Computed properties of Ni7SiAs2 (I4/mmm)

This crystal was built from Ni7GeAs2 (I4/mmm) by replacing Ge by Si.

How was it computed?
r2SCAN: meta-GGA DFT (VASP), gave the structure

Computing times, on virtual CPUs of a shared Intel Xeon server
Method | k-points | One run
r2SCAN (VASP) | 9×9×9 | not given
PBEsol+DMFT (w2dynamics) | 10×10×10 | 11 min on 16 CPUs
One run is the wall time to compute the 10-atom cell from scratch, at fixed geometry with those k-points, plus any analysis of its bands, orbitals and charges, which differs between methods. DMFT's k-points and times are for primitive cells, which can have fewer atoms, and one run covers its bands and all the iterations of its loop.

The properties listed below are for a state with no moment on Ni. Optical values are for the mean permittivity over polarisations, from direct transitions, broadened by 0.1 eV or more, and lack excitons, local fields and phonons. They have a k-mesh of their own (12×12×12), which can leave them a few per cent off. Free electrons have Gaussian fillings of 0.2 eV here, and an assumed damping of 0.1 eV. In tests on known metals, the reflectance of orange or red light was typically 5 points off, but up to 30 in coloured ones such as copper and gold. In tests on known crystals, the index and extinction at 193 nm were typically 0.1 off, and at times 0.6. The density of states is a broadened average over interpolated bands, and can be 20% or more from the value at the Fermi level itself.

Where are the atoms?
The crystal is tetragonal (I4/mmm). Its primitive cell in fractional coordinates:
a, b, c = 3.582, 3.582, 9.752 Å; α, β, γ = 100.58°, 79.42°, 90°
Ni 0 0 0
Ni 0.75 0.75 0.5
Ni 0.25 0.25 0.5
Ni 0.5876 0.9124 0.8247
Ni 0.4124 0.0876 0.1753
Ni 0.0876 0.4124 0.8247
Ni 0.9124 0.5876 0.1753
Si 0.5 0.5 0
As 0.1686 0.8314 0.6629
As 0.8314 0.1686 0.3371

What does the calculation predict?
Property | r2SCAN
Formation energy (eV/atom) | −0.317
Volume per atom (Å³) | 12.08
Reflectance at 589 nm (%) | 63.5
Refractive index at 589 nm | 2.28
Extinction coefficient at 193 nm | 1.82
Density of states at E_F (states/eV per atom) | 0.41

It has no band gap in r2SCAN, and the states at the Fermi level are mainly Ni d. Dynamical mean-field theory (PBEsol+DMFT in w2dynamics; U = 8.5 eV and J = 0.93 eV on Ni d; a static U of 2 eV on As p) describes the paramagnet at 600 K. Such results depend on U and J, and some true Mott insulators stay metals. The paramagnet is a Fermi liquid. It has a mass enhancement of 1.3 and no large unscreened d moment.